Relaxed structures: NbSe

In NbSe, a fraction x of the Nb atoms was replaced by Ta. Every composition used one cell of 6 atoms with 3 of these sites, and the atoms and the lattice relaxed.

NbSe (P-6m2), relaxed in rVV10 (VASP):
{"group": "P-6m2", "cell": {"a": 3.497, "c": 3.554}, "sites": [["Nb", "1a", 0, 0, 0], ["Se", "1d", "1/3", "2/3", 0.5]]}

NbSe (P-6m2), relaxed in MS-PBEl (VASP):
{"group": "P-6m2", "cell": {"a": 3.42, "c": 3.473}, "sites": [["Nb", "1a", 0, 0, 0], ["Se", "1d", "1/3", "2/3", 0.5]]}

NbSe (P-6m2), relaxed in HSE06 (VASP):
{"group": "P-6m2", "cell": {"a": 3.409, "c": 3.444}, "sites": [["Nb", "1a", 0, 0, 0], ["Se", "1d", "1/3", "2/3", 0.5]]}

NbSe (P-6m2), relaxed in WC (SIESTA):
{"group": "P-6m2", "cell": {"a": 3.426, "c": 3.516}, "sites": [["Nb", "1a", 0, 0, 0], ["Se", "1d", "1/3", "2/3", 0.5]]}

TaNb2Se3 (R32), relaxed in PBEsol (GPAW):
{"group": "R32", "cell": {"a": 5.873, "c": 10.391}, "sites": [["Nb", "6c", 0, 0, 0.3336], ["Se", "9e", 0, 0.3339, 0.5], ["Ta", "3a", 0, 0, 0]]}

TaNb2Se3 (R32), relaxed in rVV10 (VASP):
{"group": "R32", "cell": {"a": 6.03, "c": 10.692}, "sites": [["Nb", "6c", 0, 0, 0.3339], ["Se", "9e", 0, 0.3351, 0.5], ["Ta", "3a", 0, 0, 0]]}

TaNb2Se3 (R32), relaxed in MS-PBEl (VASP):
{"group": "R32", "cell": {"a": 5.902, "c": 10.439}, "sites": [["Nb", "6c", 0, 0, 0.3338], ["Se", "9e", 0, 0.3347, 0.5], ["Ta", "3a", 0, 0, 0]]}

TaNb2Se3 (R32), relaxed in HSE06 (VASP):
{"group": "R32", "cell": {"a": 5.896, "c": 10.341}, "sites": [["Nb", "6c", 0, 0, 0.3337], ["Se", "9e", 0, 0.334, 0.5], ["Ta", "3a", 0, 0, 0]]}

TaNb2Se3 (R32), relaxed in WC (SIESTA):
{"group": "R32", "cell": {"a": 5.905, "c": 10.603}, "sites": [["Nb", "6c", 0, 0, 0.3339], ["Se", "9e", 0, 0.3346, 0.5], ["Ta", "3a", 0, 0, 0]]}

Ta2NbSe3 (R32), relaxed in PBEsol (GPAW):
{"group": "R32", "cell": {"a": 5.856, "c": 10.435}, "sites": [["Nb", "3a", 0, 0, 0], ["Se", "9e", 0, 0.3328, 0.5], ["Ta", "6c", 0, 0, 0.3331]]}

Ta2NbSe3 (R32), relaxed in rVV10 (VASP):
{"group": "R32", "cell": {"a": 5.998, "c": 10.741}, "sites": [["Nb", "3a", 0, 0, 0], ["Se", "9e", 0, 0.3316, 0.5], ["Ta", "6c", 0, 0, 0.3329]]}

Ta2NbSe3 (R32), relaxed in MS-PBEl (VASP):
{"group": "R32", "cell": {"a": 5.878, "c": 10.472}, "sites": [["Nb", "3a", 0, 0, 0], ["Se", "9e", 0, 0.332, 0.5], ["Ta", "6c", 0, 0, 0.3329]]}

Ta2NbSe3 (R32), relaxed in HSE06 (VASP):
{"group": "R32", "cell": {"a": 5.886, "c": 10.356}, "sites": [["Nb", "3a", 0, 0, 0], ["Se", "9e", 0, 0.3326, 0.5], ["Ta", "6c", 0, 0, 0.3331]]}
